Relaxed structures: Sc2TeSe

A uniaxial stress strained Sc2TeSe along [1-100]. Positive strain is tensile. The atoms and the rest of the lattice relaxed, so that the only stress is the imposed one.

Sc2TeSe (P3m1), -0.75% uniaxial strain along [1-100], relaxed in PBE+D3(BJ):
{"group": "Cm", "cell": {"a": 6.609, "b": 3.85, "c": 22.427, "beta": 90.22}, "sites": [["Sc", "2a", 0, 0, 0.8626], ["Sc", "2a", 0.1659, 0.5, 0.718], ["Sc", "2a", 0.1669, 0.5, 0.4463], ["Sc", "2a", 0.3331, 0, 0.5519], ["Sc", "2a", 0.3342, 0, 0.2809], ["Sc", "2a", 0.4998, 0.5, 0.1331], ["Se", "2a", 0.1672, 0.5, 0.2103], ["Se", "2a", 0.3329, 0, 0.7878], ["Se", "2a", "1/3", 0, 0.0717], ["Te", "2a", 0.0008, 0, 0.3622], ["Te", "2a", 0.1666, 0.5, 0.9389], ["Te", "2a", 0.4993, 0.5, 0.6362]]}

Sc2TeSe (P3m1), -1.5% uniaxial strain along [1-100], relaxed in PBE+D3(BJ):
{"group": "Cm", "cell": {"a": 6.559, "b": 3.855, "c": 22.481, "beta": 90.45}, "sites": [["Sc", "2a", 0, 0, 0.8628], ["Sc", "2a", 0.1652, 0.5, 0.7182], ["Sc", "2a", 0.1673, 0.5, 0.4465], ["Sc", "2a", 0.3329, 0, 0.5517], ["Sc", "2a", 0.335, 0, 0.2807], ["Sc", "2a", 0.4995, 0.5, 0.133], ["Se", "2a", 0.1676, 0.5, 0.2101], ["Se", "2a", 0.3325, 0, 0.788], ["Se", "2a", 0.3333, 0, 0.0715], ["Te", "2a", 0.0015, 0, 0.3622], ["Te", "2a", 0.1666, 0.5, 0.9391], ["Te", "2a", 0.4986, 0.5, 0.6363]]}

Sc2TeSe (P3m1), -2.25% uniaxial strain along [1-100], relaxed in PBE+D3(BJ):
{"group": "Cm", "cell": {"a": 6.509, "b": 3.862, "c": 22.534, "beta": 90.7}, "sites": [["Sc", "2a", 0.0001, 0, 0.8629], ["Sc", "2a", 0.1645, 0.5, 0.7184], ["Sc", "2a", 0.1676, 0.5, 0.4466], ["Sc", "2a", 0.3326, 0, 0.5516], ["Sc", "2a", 0.3358, 0, 0.2806], ["Sc", "2a", 0.4993, 0.5, 0.1329], ["Se", "2a", 0.1681, 0.5, 0.21], ["Se", "2a", 0.332, 0, 0.7881], ["Se", "2a", 0.3333, 0, 0.0712], ["Te", "2a", 0.0023, 0, 0.3621], ["Te", "2a", 0.1665, 0.5, 0.9393], ["Te", "2a", 0.4979, 0.5, 0.6364]]}

Sc2TeSe (P3m1), -2.25% uniaxial strain along [1-100], other dimensions held, relaxed in PBE+D3(BJ):
{"group": "Cm", "cell": {"a": 6.509, "b": 3.844, "c": 22.371, "beta": 90.0}, "sites": [["Sc", "2a", 0.0043, 0, 0.8679], ["Sc", "2a", 0.1626, 0.5, 0.2811], ["Sc", "2a", 0.1673, 0.5, 0.5535], ["Sc", "2a", 0.3329, 0, 0.4483], ["Sc", "2a", 0.3377, 0, 0.7199], ["Sc", "2a", 0.4952, 0.5, 0.1364], ["Se", "2a", 0.1717, 0.5, 0.7908], ["Se", "2a", 0.3285, 0, 0.2111], ["Se", "2a", 0.3401, 0, 0.93], ["Te", "2a", 0.0027, 0, 0.6381], ["Te", "2a", 0.1595, 0.5, 0.0594], ["Te", "2a", 0.4975, 0.5, 0.3635]]}
